Relaxed structures: Ge3Si5

One point defect at a time was put into Ge3Si5: Si vacancy (site 4 of 5); Ge vacancy (site 1 of 3); Si interstitial. The perfect cell has 32 atoms. Its lattice was held, and the atoms relaxed.

A neutral Si vacancy (site 4 of 5) in Ge3Si5 (Pm), 32-atom cell, relaxed in PBE (GPAW):
31
Lattice="0 7.901 0 -4.5576 -3.9505 -6.4392 -9.0935 0 6.4238" pbc="T T T"
Ge -6.843 -0.041 -2.369
Ge -3.392 1.975 -2.403
Ge -6.843 3.992 -2.369
Ge -3.409 5.926 -2.387
Ge -10.141 -1.975 -2.298
Si -11.354 0.002 -1.605
Si -4.539 0.017 -1.586
Si -7.97 1.975 -1.641
Si -1.129 1.975 -1.577
Si -11.354 3.949 -1.605
Si -4.539 3.933 -1.586
Si -1.127 5.926 -1.575
Si -7.873 -1.975 -1.256
Si -7.947 1.975 0.749
Si -11.315 0.011 0.757
Si -4.567 -0.039 0.778
Si -1.196 1.975 0.801
Si -11.315 3.939 0.757
Si -4.567 3.989 0.778
Si -1.191 5.926 0.816
Ge -5.977 5.926 1.368
Ge -12.505 -1.975 1.549
Si -9.066 0.059 1.533
Si -9.066 3.892 1.533
Si -2.311 -0.001 1.596
Ge -12.514 1.975 1.551
Ge -5.633 1.975 1.597
Si -2.311 3.951 1.596
Ge -5.726 5.926 3.932
Ge -9.075 0.006 3.986
Ge -9.075 3.945 3.986

A neutral Ge vacancy (site 1 of 3) in Ge3Si5 (Pm), 32-atom cell, spin-polarized, relaxed in PBE (GPAW):
31
Lattice="0 7.901 0 -4.5576 -3.9505 -6.4392 -9.0935 0 6.4238" pbc="T T T"
Ge -3.451 -1.975 -4.644
Ge -6.73 -0.036 -2.399
Ge -10.208 1.975 -2.36
Ge -3.418 1.975 -2.378
Ge -6.73 3.987 -2.399
Si -4.354 -0.167 -1.675
Si -4.354 4.117 -1.675
Si -7.97 -1.975 -1.587
Si -11.418 0.008 -1.576
Si -7.882 1.975 -1.579
Si -1.115 1.975 -1.576
Si -11.418 3.943 -1.576
Si -1.482 5.926 -1.63
Si -4.489 -0.025 0.714
Si -4.489 3.975 0.714
Si -7.997 -1.975 0.787
Si -11.377 -0.037 0.814
Si -7.99 1.975 0.788
Si -1.162 1.975 0.821
Si -11.377 3.988 0.814
Si -1.212 5.926 0.757
Ge -12.519 1.975 1.534
Ge -5.663 1.975 1.505
Si -9.112 -0.002 1.57
Si -2.274 0 1.589
Si -9.112 3.952 1.57
Si -2.274 3.95 1.589
Ge -5.679 5.926 1.571
Ge -9.189 -0.065 4.027
Ge -5.718 1.975 4.017
Ge -9.189 4.016 4.027

A neutral Si interstitial in Ge3Si5 (Pm), 32-atom cell, relaxed in PBE (GPAW):
33
Lattice="0 7.901 0 -4.5576 -3.9505 -6.4392 -9.0935 0 6.4238" pbc="T T T"
Ge -6.823 -0.018 -2.499
Ge -3.311 1.915 -2.494
Ge -6.823 3.849 -2.499
Ge -10.222 -2.035 -2.428
Ge -3.34 5.866 -2.444
Ge -10.233 1.915 -2.214
Si -7.926 -2.035 -1.606
Si -11.37 -0.097 -1.59
Si -4.498 -0.003 -1.637
Si -7.929 1.915 -1.57
Si -4.498 3.834 -1.637
Si -11.37 3.928 -1.59
Si -5.561 5.866 -0.765
Si -11.31 -0.075 0.747
Si -1.161 1.915 0.744
Si -11.31 3.906 0.747
Si -1.136 5.866 0.742
Si -4.489 -0.059 0.755
Si -7.962 1.915 0.776
Si -4.489 3.889 0.755
Si -7.982 5.866 0.792
Ge -12.504 -2.035 1.505
Si -9.071 -0.049 1.542
Ge -12.473 1.915 1.462
Ge -5.66 1.915 1.537
Si -9.071 3.88 1.542
Si -2.241 3.903 1.492
Si -2.241 7.829 1.492
Ge -5.67 5.866 1.751
Ge -9.069 -0.057 3.983
Ge -9.069 3.888 3.983
Si -10.172 1.915 4.822
Si -10.173 5.866 4.822
